Relaxed structures: Ag6InSb

In Ag6InSb, one Ag atom in 24 (next to 8 Ag, 2 In and 2 Sb) was replaced by Li or Au. All runs used one cell of 32 atoms, in which the atoms and the lattice relaxed.

Ag6InSb (P4/mmm), relaxed in r2SCAN:
{"group": "P4/mmm", "cell": {"a": 4.175, "c": 8.656}, "sites": [["Ag", "1a", 0, 0, 0], ["Ag", "1b", 0, 0, 0.5], ["Ag", "4i", 0, 0.5, 0.244], ["In", "1c", 0.5, 0.5, 0], ["Sb", "1d", 0.5, 0.5, 0.5]]}

Ag6InSb (P4/mmm), relaxed in PBEsol:
{"group": "P4/mmm", "cell": {"a": 4.123, "c": 8.552}, "sites": [["Ag", "1a", 0, 0, 0], ["Ag", "1b", 0, 0, 0.5], ["Ag", "4i", 0, 0.5, 0.2447], ["In", "1c", 0.5, 0.5, 0], ["Sb", "1d", 0.5, 0.5, 0.5]]}

Ag6InSb (P4/mmm), relaxed in r2SCAN+D3(BJ)-ATM:
{"group": "P4/mmm", "cell": {"a": 4.157, "c": 8.602}, "sites": [["Ag", "1a", 0, 0, 0], ["Ag", "1b", 0, 0, 0.5], ["Ag", "4i", 0, 0.5, 0.2442], ["In", "1c", 0.5, 0.5, 0], ["Sb", "1d", 0.5, 0.5, 0.5]]}

Ag6InSb (P4/mmm), relaxed in HSE06:
{"group": "P4/mmm", "cell": {"a": 4.196, "c": 8.696}, "sites": [["Ag", "1a", 0, 0, 0], ["Ag", "1b", 0, 0, 0.5], ["Ag", "4i", 0, 0.5, 0.2459], ["In", "1c", 0.5, 0.5, 0], ["Sb", "1d", 0.5, 0.5, 0.5]]}

Li substituting for Ag (next to 8 Ag, 2 In and 2 Sb) in Ag6InSb (P4/mmm), 1 in 24, relaxed in r2SCAN:
32
Lattice="0 8.347 0 -8.3517 0 0 4.1758 4.1735 8.6233" pbc="T T T"
Ag 0 0.023 0.021
In -6.265 2.087 0.009
In -2.086 2.087 0.009
Ag 0 4.15 0.021
Ag -4.176 2.087 2.097
Ag -6.277 4.166 2.101
Ag -2.075 4.166 2.101
Ag -4.176 6.26 2.099
Ag 0 6.26 2.112
Ag -6.277 8.355 2.101
Ag -2.075 8.355 2.101
Li 0 2.087 2.209
Sb -2.068 2.087 4.279
Sb 2.068 2.087 4.279
Ag -4.176 4.168 4.306
Ag 0 4.178 4.306
Sb -6.26 6.26 4.316
Sb -2.091 6.26 4.316
Ag 0 8.343 4.306
Ag -4.176 8.353 4.306
Ag -2.096 4.169 6.509
Ag 2.096 4.169 6.509
Ag -4.176 6.26 6.532
Ag 0 6.26 6.531
Ag -2.096 8.352 6.509
Ag 2.096 8.352 6.509
Ag -4.176 10.434 6.492
Ag 0 10.434 6.518
Ag 0 8.355 8.614
In -2.11 10.434 8.62
In 2.11 10.434 8.62
Ag 0 12.513 8.614

Li substituting for Ag (next to 8 Ag, 2 In and 2 Sb) in Ag6InSb (P4/mmm), 1 in 24, relaxed in PBEsol:
32
Lattice="0 8.2356 0 -8.2557 0 0 4.1278 4.1178 8.5198" pbc="T T T"
Ag 0 0.02 0.018
In -6.193 2.059 0.007
In -2.063 2.059 0.007
Ag 0 4.097 0.018
In -6.21 6.177 -0.001
In -2.046 6.177 -0.001
Ag -4.128 2.059 2.078
Ag -6.204 4.108 2.083
Ag -2.051 4.108 2.083
Ag -4.128 6.177 2.083
Ag 0 6.177 2.091
Ag -6.204 8.246 2.083
Ag -2.051 8.246 2.083
Li 0 2.059 2.158
Sb -2.048 2.059 4.237
Sb 2.048 2.059 4.237
Ag -4.128 4.113 4.257
Ag 0 4.117 4.252
Sb -2.066 6.177 4.264
Sb 2.066 6.177 4.264
Ag -4.128 8.241 4.257
Ag 0 8.236 4.252
Ag -2.07 4.113 6.428
Ag 2.07 4.113 6.428
Ag -4.128 6.177 6.447
Ag 0 6.177 6.443
Ag -2.07 8.24 6.428
Ag 2.07 8.24 6.428
Ag -4.128 10.294 6.409
Ag 0 10.294 6.435
Ag 0 8.243 8.513
Ag 0 12.346 8.513

Li substituting for Ag (next to 8 Ag, 2 In and 2 Sb) in Ag6InSb (P4/mmm), 1 in 24, relaxed in HSE06:
32
Lattice="0 8.3744 0 -8.3854 0 0 4.1927 4.1872 8.6809" pbc="T T T"
Ag 0 0.027 0.021
In -6.284 2.094 0.002
In -2.101 2.094 0.002
Ag 0 4.161 0.021
In -6.315 6.281 0.001
In -2.07 6.281 0.001
Ag -4.193 2.094 2.127
Ag -6.306 4.171 2.133
Ag -2.08 4.171 2.133
Ag -4.193 6.281 2.13
Ag 0 6.281 2.143
Ag -6.306 8.39 2.133
Ag -2.08 8.39 2.133
Li 0 2.094 2.243
Sb -2.082 2.094 4.318
Sb 2.082 2.094 4.318
Ag -4.193 4.185 4.333
Ag 0 4.184 4.33
Sb -2.097 6.281 4.343
Sb 2.097 6.281 4.343
Ag -4.193 8.377 4.333
Ag 0 8.378 4.33
Ag -2.104 4.182 6.537
Ag 2.104 4.182 6.537
Ag 0 6.281 6.549
Ag -2.104 8.379 6.537
Ag 2.104 8.379 6.537
Ag -4.193 10.468 6.519
Ag 0 10.468 6.547
Ag -4.193 6.281 6.557
Ag 0 8.385 8.673
Ag 0 12.551 8.673

Au substituting for Ag (next to 8 Ag, 2 In and 2 Sb) in Ag6InSb (P4/mmm), 1 in 24, relaxed in r2SCAN:
32
Lattice="0 8.3847 0 -8.3424 0 0 4.1712 4.1924 8.6288" pbc="T T T"
Ag -4.171 0.01 0.011
In -6.274 2.096 0.011
In -2.068 2.096 0.011
Ag -4.171 4.182 0.011
In -6.239 6.289 0
In -2.103 6.289 0
Ag -4.171 2.096 2.112
Au 0 2.096 2.05
Ag -6.254 4.2 2.112
Ag -2.089 4.2 2.112
Ag -4.171 6.289 2.117
Ag 0 6.289 2.1
Ag -6.254 8.378 2.112
Ag -2.089 8.378 2.112
Sb -2.072 2.096 4.304
Sb 2.072 2.096 4.304
Ag -4.171 4.189 4.322
Ag 0 4.194 4.319
Sb -2.08 6.289 4.315
Sb 2.08 6.289 4.315
Ag -4.171 8.388 4.322
Ag 0 8.383 4.319
Ag -2.08 4.194 6.527
Ag 2.08 4.194 6.527
Ag -4.171 6.289 6.516
Ag 0 6.289 6.529
Ag -2.08 8.383 6.527
Ag 2.08 8.383 6.527
Ag -4.171 10.481 6.515
Ag 0 10.481 6.522
Ag -4.171 8.414 8.611
Ag -4.171 12.548 8.611

Au substituting for Ag (next to 8 Ag, 2 In and 2 Sb) in Ag6InSb (P4/mmm), 1 in 24, relaxed in PBEsol:
32
Lattice="0 8.2805 0 -8.2412 0 0 4.1206 4.1402 8.5252" pbc="T T T"
Ag -4.121 0.006 0.008
In -6.189 2.07 0.006
In -2.052 2.07 0.006
Ag -4.121 4.134 0.008
In -6.17 6.21 0
In -2.071 6.21 0
Au 0 2.07 2.049
Ag -4.121 2.07 2.092
Ag -6.179 4.146 2.09
Ag -2.062 4.146 2.09
Ag -4.121 6.21 2.093
Ag 0 6.21 2.083
Ag -6.179 8.275 2.09
Ag -2.062 8.275 2.09
Sb -2.052 2.07 4.257
Sb 2.052 2.07 4.257
Ag -4.121 4.139 4.268
Ag 0 4.142 4.265
Sb -2.058 6.21 4.263
Sb 2.058 6.21 4.263
Ag -4.121 8.282 4.268
Ag 0 8.279 4.265
Ag -2.056 4.141 6.442
Ag 2.056 4.141 6.442
Ag -4.121 6.21 6.435
Ag 0 6.21 6.441
Ag -2.056 8.279 6.442
Ag 2.056 8.279 6.442
Ag -4.121 10.351 6.437
Ag 0 10.351 6.438
Ag -4.121 8.299 8.513
Ag -4.121 12.402 8.513

Au substituting for Ag (next to 8 Ag, 2 In and 2 Sb) in Ag6InSb (P4/mmm), 1 in 24, relaxed in r2SCAN+D3(BJ)-ATM:
32
Lattice="0 8.355 0 -8.3039 0 0 4.1519 4.1775 8.5726" pbc="T T T"
Ag -4.152 0.009 0.009
In -6.244 2.089 0.01
In -2.06 2.089 0.01
Ag -4.152 4.168 0.009
In -6.212 6.266 0.001
In -2.092 6.266 0.001
Au 0 2.089 2.045
Ag -4.152 2.089 2.099
Ag -6.224 4.185 2.098
Ag -2.079 4.185 2.098
Ag -4.152 6.266 2.104
Ag 0 6.266 2.09
Ag -6.224 8.347 2.098
Ag -2.079 8.347 2.098
Sb -2.064 2.089 4.275
Sb 2.064 2.089 4.275
Ag -4.152 4.175 4.294
Ag 0 4.18 4.292
Sb -2.071 6.266 4.287
Sb 2.071 6.266 4.287
Ag -4.152 8.358 4.294
Ag 0 8.353 4.292
Ag -2.071 4.179 6.483
Ag 2.071 4.179 6.483
Ag -4.152 6.266 6.473
Ag 0 6.266 6.485
Ag -2.071 8.354 6.483
Ag 2.071 8.354 6.483
Ag -4.152 10.444 6.471
Ag 0 10.444 6.477
Ag -4.152 8.382 8.555
Ag -4.152 12.506 8.555

Au substituting for Ag (next to 8 Ag, 2 In and 2 Sb) in Ag6InSb (P4/mmm), 1 in 24, relaxed in HSE06:
32
Lattice="0 8.4147 0 -8.3774 0 0 4.1887 4.2074 8.6755" pbc="T T T"
Ag -4.189 0.012 0.011
In -6.305 2.104 0.015
In -2.072 2.104 0.015
Ag -4.189 4.196 0.011
In -6.263 6.311 -0.001
In -2.114 6.311 -0.001
Ag -4.189 2.104 2.143
Au 0 2.104 2.084
Ag -6.283 4.212 2.139
Ag -2.094 4.212 2.139
Ag -4.189 6.311 2.145
Ag 0 6.311 2.127
Ag -6.283 8.411 2.139
Ag -2.094 8.411 2.139
Sb -2.076 2.104 4.325
Sb 2.076 2.104 4.325
Ag -4.189 4.203 4.344
Ag 0 4.208 4.337
Sb -2.088 6.311 4.337
Sb 2.088 6.311 4.337
Ag -4.189 8.419 4.344
Ag 0 8.414 4.337
Ag -2.089 4.21 6.545
Ag 2.089 4.21 6.545
Ag -4.189 6.311 6.532
Ag 0 6.311 6.549
Ag -2.089 8.412 6.545
Ag 2.089 8.412 6.545
Ag -4.189 10.518 6.538
Ag 0 10.518 6.54
Ag -4.189 8.438 8.662
Ag -4.189 12.598 8.662
